Relaxed structures: CaMgSe2

In CaMgSe2, every Mg atom was replaced by Cd or Hg. Each began in the structure of CaMgSe2, and the atoms and the lattice relaxed within its symmetry.

CaCdSe2 (R-3m), relaxed in PBEsol (Quantum ESPRESSO):
{"group": "R-3m", "cell": {"a": 4.103, "c": 19.648}, "sites": [["Ca", "3a", 0, 0, 0], ["Cd", "3b", 0, 0, 0.5], ["Se", "6c", 0, 0, 0.2459]]}

CaCdSe2 (R-3m), relaxed in AM05 (SIESTA):
{"group": "R-3m", "cell": {"a": 4.125, "c": 19.639}, "sites": [["Ca", "3a", 0, 0, 0], ["Cd", "3b", 0, 0, 0.5], ["Se", "6c", 0, 0, 0.2457]]}

CaHgSe2 (R-3m), unstable to distortion according to a learned potential, relaxed in AM05 (SIESTA):
{"group": "R-3m", "cell": {"a": 4.166, "c": 19.651}, "sites": [["Ca", "3a", 0, 0, 0], ["Hg", "3b", 0, 0, 0.5], ["Se", "6c", 0, 0, 0.2465]]}

CaCdSe2 (R-3m), held on the lattice of CaMgSe2, relaxed in AM05 (SIESTA):
{"group": "R-3m", "cell": {"a": 4.032, "c": 19.668}, "sites": [["Ca", "3a", 0, 0, 0], ["Cd", "3b", 0, 0, 0.5], ["Se", "6c", 0, 0, 0.246]]}
